ZnSnCl6 (P-3)

This crystal was derived from ZnSnF6 (R-3) by replacing F by Cl, then rearranging the Zn and Sn atoms into a pattern of space group P-3.

Method
The geometry is from HSE06 (VASP, 450 eV cutoff) under symmetry constraints. Values from r2SCAN (VASP) and the machine-learned potential PET-MAD-S 1.6+D3(BJ) follow a separate relaxation.

Computing times, on virtual CPUs of a shared AMD EPYC server
Method | k-points | One run
HSE06 (VASP) | 3×3×1 | 7.9 min on 16 CPUs
r2SCAN (VASP) | 4×4×2 | 5.5 min on 16 CPUs
PET-MAD-S 1.6+D3(BJ) | n/a | under 1 s on 1 CPU
One run is the wall time to compute the 24-atom cell from scratch, at fixed geometry with those k-points, plus any analysis of its bands, orbitals and charges, which differs between methods. Semilocal runs correct the energies, forces and stresses of HSE06 (VASP) for a coarse k-mesh, and a single run's time leaves them out.

An atom moved by 3.0 Å as the cell relaxed, so its bonds may not be those that it was built with. A machine-learned potential finds that this structure, once disturbed, distorts and gains at least 76 meV per atom. The HSE06 k-mesh is coarse, which can put its gap about 0.05 eV off.

Structure
{"space_group": "P-3 (No. 147)", "abc_angstrom": [6.277, 6.277, 18.556], "angles": [90, 90, 120], "sites": [["Cl", "6g", 0.3362, 0.0197, 0.4264], ["Cl", "6g", 0.0076, 0.6564, 0.2734], ["Cl", "6g", 0.3333, 0.0003, 0.0721], ["Zn", "2d", 0.3333, 0.6667, 0.0002], ["Sn", "1b", 0, 0, 0.5], ["Sn", "2d", 0.6667, 0.3333, 0.3249], ["Zn", "1a", 0, 0, 0]]}

Properties
Band gap (eV): HSE06 gives 2.45, r2SCAN gives 1.55
Formation energy (eV/atom): HSE06 gives −0.987, r2SCAN gives −1.119, PET-MAD-S 1.6+D3(BJ) gives −1.209
Volume per atom (Å³): HSE06 gives 26.38, r2SCAN gives 24.62, PET-MAD-S 1.6+D3(BJ) gives 23.67
Bulk modulus (GPa): PET-MAD-S 1.6+D3(BJ) gives 23
Harmonic-mean electron mass (m_e): r2SCAN gives 0.870

In HSE06 the conduction edge is mainly Cl p and Sn s.

Stability
At 0 K, PET-MAD-S 1.6+D3(BJ) finds no imaginary vibration at the zone centre.